Crystal record: Al6PAs4Sb (P3m1)

This crystal was built from Ga6PAs4Sb (P3m1; itself made from GaAs by substitution) by replacing Ga by Al.

The geometry is from r2SCAN (our DFT code, 500 eV cutoff) under symmetry constraints. Values from the hybrid HSE06 (VASP) follow a separate relaxation.

Computing times, on virtual CPUs of a shared AMD EPYC server
Method | k-points | One run
r2SCAN (our DFT code) | 8×8×2 | 69 s on 1 CPU
mTASK (VASP) | 8×8×2 | not given
HISS (our DFT code) | 4×4×1 | 77 s on 1 CPU
HSE06 (VASP) | 4×4×1 | not given
HSE06 (our DFT code) | 4×4×1 | 68 s on 1 CPU
One run is the wall time to compute the 12-atom cell from scratch, at fixed geometry with those k-points, plus any analysis of its bands, orbitals and charges, which differs between methods. Semilocal runs correct the energies, forces and stresses of HISS (our DFT code), HSE06 (VASP) and HSE06 (our DFT code) for a coarse k-mesh, and a single run's time leaves them out.

Spin-orbit coupling is left out of the properties listed below, though the crystal holds Sb. The formation energy's elemental references include orthorhombic P. For the thermal conductivity, force constants were fitted to randomly displaced supercells, with k-meshes of their own, for the phonons' Boltzmann equation with three-phonon, four-phonon and isotope scattering. The crystal is perfect, ordered and at its 0 K volume, and conduction and scattering by electrons are left out. With r2SCAN or PBEsol, half of about 90 measured crystals came within a fifth and nine in ten within a factor of 2, not counting the softest and most anharmonic, for which no value is given. A random alloy can conduct several times less than an ordered one, and tens of times less if its masses differ widely. A learned potential lacks long-range dipole forces, and is typically 10 to 25% from DFT. The HSE06 k-mesh is coarse, which can put its gap about 0.1 eV off.

Trigonal, P3m1 (No. 156), with a = 4.037 Å, c = 19.969 Å
P 1b (1/3, 2/3, 0.7845)
Al 1b (1/3, 2/3, 0.3359), 1c (2/3, 1/3, 0.1715), 1b (1/3, 2/3, 0.6650), 1c (2/3, 1/3, 0.5003), 1b (1/3, 2/3, 0.0077), 1c (2/3, 1/3, 0.8203)
As 1b (1/3, 2/3, 0.1309), 1c (2/3, 1/3, 0.2951), 1b (1/3, 2/3, 0.4595), 1c (2/3, 1/3, 0.6239)
Sb 1c (2/3, 1/3, 0.9535)

Method | Band gap (eV) | Formation energy (eV/atom) | Volume per atom (Å³) | Mean lattice thermal conductivity at 300 K (W/(m K))
r2SCAN | 0.91 | −0.553 | 23.49 | 38.8
HSE06 | 1.21 | −0.557 | 23.45 | n/a

In r2SCAN the valence edge is mainly Sb p; the conduction edge is mainly Al p and Al s. mTASK in the program VASP disagrees on the band gap, giving 1.76 eV. The machine-learned potential PET-OMAD-S disagrees on the mean lattice thermal conductivity at 300 K, giving 23.6 W/(m K).

At 0 K, r2SCAN finds no imaginary vibration at the zone centre.